Relaxed structures: Cs2NaBiCl6

In Cs2NaBiCl6, one Cl atom in 18 was replaced by O or I. All runs used one cell of 30 atoms, in which the atoms and the lattice relaxed.

Cs2NaBiCl6 (Fm-3m), relaxed in HSE06 (our DFT code):
{"group": "Fm-3m", "cell": {"a": 10.969}, "sites": [["Bi", "4b", 0, 0, 0.5], ["Cl", "24e", 0, 0, 0.2537], ["Cs", "8c", 0.25, 0.25, 0.25], ["Na", "4a", 0, 0, 0]]}

Cs2NaBiCl6 (Fm-3m), relaxed in LDA (CP2K):
{"group": "Fm-3m", "cell": {"a": 10.589}, "sites": [["Bi", "4b", 0, 0, 0.5], ["Cl", "24e", 0, 0, 0.2482], ["Cs", "8c", 0.25, 0.25, 0.25], ["Na", "4a", 0, 0, 0]]}

O substituting for Cl in Cs2NaBiCl6 (Fm-3m), 1 in 18, spin-polarized, relaxed in HSE06 (our DFT code):
30
Lattice="0 -5.4697 -5.4697 0 -5.4697 5.4697 -16.1 0 5.4697" pbc="T T T"
Cl -5.397 -5.47 -2.766
Cl -5.397 -8.236 0
Na -15.415 -5.47 0
O -13.111 -5.47 0
Bi -11.118 -5.47 0
Cl -8.335 -5.47 0
Na -5.468 -5.47 0
Cl -2.669 -5.47 0
Cl -5.397 -2.704 0
Cs -13.411 -8.205 2.735
Cs -8.112 -8.205 2.735
Cs -2.659 -8.205 2.735
Cl -10.842 -5.47 2.67
Cs -13.411 -2.735 2.735
Cs -8.112 -2.735 2.735
Cs -2.659 -2.735 2.735
Cl -16.012 -5.47 2.758
Cl -5.397 -5.47 2.766
Cl -10.842 -8.269 5.47
Cl -16.012 -8.181 5.47
Bi -16.067 -5.47 5.47
Cl -13.411 -5.47 5.47
Na -10.737 -5.47 5.47
Cl -8.075 -5.47 5.47
Bi -5.339 -5.47 5.47
Cl -2.686 -5.47 5.47
Cl -16.012 -2.758 5.47
Cl -10.842 -2.67 5.47
Cl -16.012 -5.47 8.181
Cl -10.842 -5.47 8.269

O substituting for Cl in Cs2NaBiCl6 (Fm-3m), 1 in 18, spin-polarized, relaxed in PBEsol (our DFT code):
30
Lattice="0 -5.3879 -5.3879 0 -5.3879 5.3879 -15.8276 0 5.3879" pbc="T T T"
Cl -5.289 -5.388 -2.704
Cl -5.289 -8.092 0
Na -15.196 -5.388 0
O -12.943 -5.388 0
Bi -10.953 -5.388 0
Cl -8.151 -5.388 0
Na -5.398 -5.388 0
Cl -2.667 -5.388 0
Cl -5.289 -2.684 0
Cs -13.206 -8.082 2.694
Cs -7.95 -8.082 2.694
Cs -2.606 -8.082 2.694
Cl -15.78 -5.388 2.695
Cl -10.644 -5.388 2.655
Cl -5.289 -5.388 2.704
Cs -13.206 -2.694 2.694
Cs -7.95 -2.694 2.694
Cs -2.606 -2.694 2.694
Cl -15.78 -8.081 5.388
Cl -10.644 -8.12 5.388
Bi -15.82 -5.388 5.388
Cl -13.17 -5.388 5.388
Na -10.543 -5.388 5.388
Cl -7.918 -5.388 5.388
Bi -5.207 -5.388 5.388
Cl -2.554 -5.388 5.388
Cl -15.78 -2.695 5.388
Cl -10.644 -2.655 5.388
Cl -15.78 -5.388 8.081
Cl -10.644 -5.388 8.12

O substituting for Cl in Cs2NaBiCl6 (Fm-3m), 1 in 18, spin-polarized, relaxed in r2SCAN (our DFT code):
30
Lattice="0 -5.4246 -5.4246 0 -5.4246 5.4246 -15.9409 0 5.4246" pbc="T T T"
Cl -5.332 -5.425 -2.723
Cl -5.332 -8.147 0
Na -15.304 -5.425 0
O -13.022 -5.425 0
Bi -11.028 -5.425 0
Cl -8.214 -5.425 0
Na -5.428 -5.425 0
Cl -2.678 -5.425 0
Cl -5.332 -2.702 0
Cs -13.293 -8.137 2.712
Cs -8.02 -8.137 2.712
Cs -2.63 -8.137 2.712
Cl -15.873 -5.425 2.714
Cl -10.727 -5.425 2.672
Cl -5.332 -5.425 2.723
Cs -13.293 -2.712 2.712
Cs -8.02 -2.712 2.712
Cs -2.63 -2.712 2.712
Cl -10.727 -8.178 5.425
Cl -15.873 -8.136 5.425
Bi -15.924 -5.425 5.425
Cl -13.265 -5.425 5.425
Na -10.624 -5.425 5.425
Cl -7.987 -5.425 5.425
Bi -5.257 -5.425 5.425
Cl -2.59 -5.425 5.425
Cl -15.873 -2.714 5.425
Cl -10.727 -2.672 5.425
Cl -15.873 -5.425 8.136
Cl -10.727 -5.425 8.178

O substituting for Cl in Cs2NaBiCl6 (Fm-3m), 1 in 18, spin-polarized, relaxed in LDA (CP2K):
30
Lattice="0 -5.2777 -5.2777 0 -5.2777 5.2777 -15.474 0 5.2777" pbc="T T T"
Cl -5.147 -5.278 -2.615
Cl -5.147 -7.893 0
Na -14.896 -5.278 0
O -12.71 -5.278 0
Bi -10.727 -5.278 0
Cl -7.937 -5.278 0
Na -5.318 -5.278 0
Cl -2.664 -5.278 0
Bi -0.019 -5.278 0
Cl -5.147 -2.663 0
Cs -12.921 -7.917 2.639
Cs -7.762 -7.917 2.639
Cs -2.547 -7.917 2.639
Cl -15.464 -5.278 2.603
Cl -10.377 -5.278 2.637
Cl -5.147 -5.278 2.615
Cs -12.921 -2.639 2.639
Cs -7.762 -2.639 2.639
Cs -2.547 -2.639 2.639
Cl -15.464 -7.952 5.278
Cl -10.377 -7.918 5.278
Cl -12.857 -5.278 5.278
Na -10.306 -5.278 5.278
Cl -7.744 -5.278 5.278
Bi -5.055 -5.278 5.278
Cl -2.411 -5.278 5.278
Cl -15.464 -2.603 5.278
Cl -10.377 -2.637 5.278
Cl -10.377 -5.278 7.918
Cl -15.464 -5.278 7.952

I substituting for Cl in Cs2NaBiCl6 (Fm-3m), 1 in 18, relaxed in HSE06 (our DFT code):
30
Lattice="0 -5.4931 -5.4931 0 -5.4931 5.4931 -16.8531 0 5.4931" pbc="T T T"
Cl -5.621 -5.493 -2.788
Cl -0.102 -5.493 -2.7
Cl -5.621 -8.281 0
Cl -0.102 -8.193 0
I -14.068 -5.493 0
Bi -11.029 -5.493 0
Cl -8.351 -5.493 0
Na -5.56 -5.493 0
Cl -2.748 -5.493 0
Bi -0.052 -5.493 0
Cl -0.102 -2.793 0
Cl -5.621 -2.705 0
Cs -14.052 -8.24 2.747
Cs -8.384 -8.24 2.747
Cs -2.854 -8.24 2.747
Cl -11.074 -5.493 2.706
Cl -0.102 -5.493 2.7
Cs -14.052 -2.747 2.747
Cs -8.384 -2.747 2.747
Cs -2.854 -2.747 2.747
Cl -5.621 -5.493 2.788
Cl -11.074 -8.281 5.493
Cl -14.14 -5.493 5.493
Na -11.228 -5.493 5.493
Cl -8.356 -5.493 5.493
Bi -5.67 -5.493 5.493
Cl -2.961 -5.493 5.493
Na -0.301 -5.493 5.493
Cl -11.074 -2.706 5.493
Cl -11.074 -5.493 8.281

I substituting for Cl in Cs2NaBiCl6 (Fm-3m), 1 in 18, relaxed in PBEsol (our DFT code):
30
Lattice="0 -5.4111 -5.4111 0 -5.4111 5.4111 -16.5827 0 5.4111" pbc="T T T"
Cl -5.533 -5.411 -2.723
Cl -0.083 -5.411 -2.684
Cl -5.533 -8.135 0
Cl -0.083 -8.095 0
I -13.858 -5.411 0
Bi -10.849 -5.411 0
Cl -8.183 -5.411 0
Na -5.459 -5.411 0
Cl -2.723 -5.411 0
Bi -0.038 -5.411 0
Cl -5.533 -2.688 0
Cl -0.083 -2.727 0
Cs -13.828 -8.117 2.706
Cs -8.26 -8.117 2.706
Cs -2.819 -8.117 2.706
Cl -10.897 -5.411 2.689
Cl -5.533 -5.411 2.723
Cl -0.083 -5.411 2.684
Cs -13.828 -2.706 2.706
Cs -8.26 -2.706 2.706
Cs -2.819 -2.706 2.706
Cl -10.897 -8.133 5.411
Cl -13.882 -5.411 5.411
Na -11.07 -5.411 5.411
Cl -8.269 -5.411 5.411
Bi -5.597 -5.411 5.411
Cl -2.907 -5.411 5.411
Na -0.296 -5.411 5.411
Cl -10.897 -2.689 5.411
Cl -10.897 -5.411 8.133

I substituting for Cl in Cs2NaBiCl6 (Fm-3m), 1 in 18, relaxed in r2SCAN (our DFT code):
30
Lattice="0 -5.4513 -5.4513 0 -5.4513 5.4513 -16.6979 0 5.4513" pbc="T T T"
Cl -5.571 -5.451 -2.745
Cl -0.102 -5.451 -2.701
Cl -5.571 -8.196 0
Cl -0.102 -8.152 0
I -13.955 -5.451 0
Bi -10.926 -5.451 0
Cl -8.243 -5.451 0
Na -5.502 -5.451 0
Cl -2.745 -5.451 0
Bi -0.047 -5.451 0
Cl -0.102 -2.75 0
Cl -5.571 -2.706 0
Cs -13.897 -8.177 2.726
Cs -8.303 -8.177 2.726
Cs -2.831 -8.177 2.726
Cl -10.98 -5.451 2.708
Cl -5.571 -5.451 2.745
Cl -0.102 -5.451 2.701
Cs -13.897 -2.726 2.726
Cs -8.303 -2.726 2.726
Cs -2.831 -2.726 2.726
Cl -10.98 -8.194 5.451
Cl -13.976 -5.451 5.451
Na -11.137 -5.451 5.451
Cl -8.318 -5.451 5.451
Bi -5.628 -5.451 5.451
Cl -2.923 -5.451 5.451
Na -0.296 -5.451 5.451
Cl -10.98 -2.708 5.451
Cl -10.98 -5.451 8.194

I substituting for Cl in Cs2NaBiCl6 (Fm-3m), 1 in 18, relaxed in LDA (CP2K):
30
Lattice="0 -5.3021 -5.3021 0 -5.3021 5.3021 -16.2305 0 5.3021" pbc="T T T"
Cl -0.078 -5.302 -2.666
Cl -5.422 -5.302 -2.633
Cl -0.078 -7.968 0
Cl -5.422 -7.936 0
I -13.594 -5.302 0
Bi -10.623 -5.302 0
Cl -7.971 -5.302 0
Na -5.347 -5.302 0
Cl -2.703 -5.302 0
Bi -0.035 -5.302 0
Cl -5.422 -2.669 0
Cl -0.078 -2.636 0
Cl -5.422 -5.302 2.633
Cs -13.493 -7.953 2.651
Cs -8.075 -7.953 2.651
Cs -2.76 -7.953 2.651
Cl -10.667 -5.302 2.672
Cl -0.078 -5.302 2.666
Cs -13.493 -2.651 2.651
Cs -8.075 -2.651 2.651
Cs -2.76 -2.651 2.651
Cl -10.667 -7.933 5.302
Cl -13.544 -5.302 5.302
Na -10.855 -5.302 5.302
Cl -8.15 -5.302 5.302
Bi -5.496 -5.302 5.302
Cl -2.829 -5.302 5.302
Na -0.294 -5.302 5.302
Cl -10.667 -2.672 5.302
Cl -10.667 -5.302 7.933
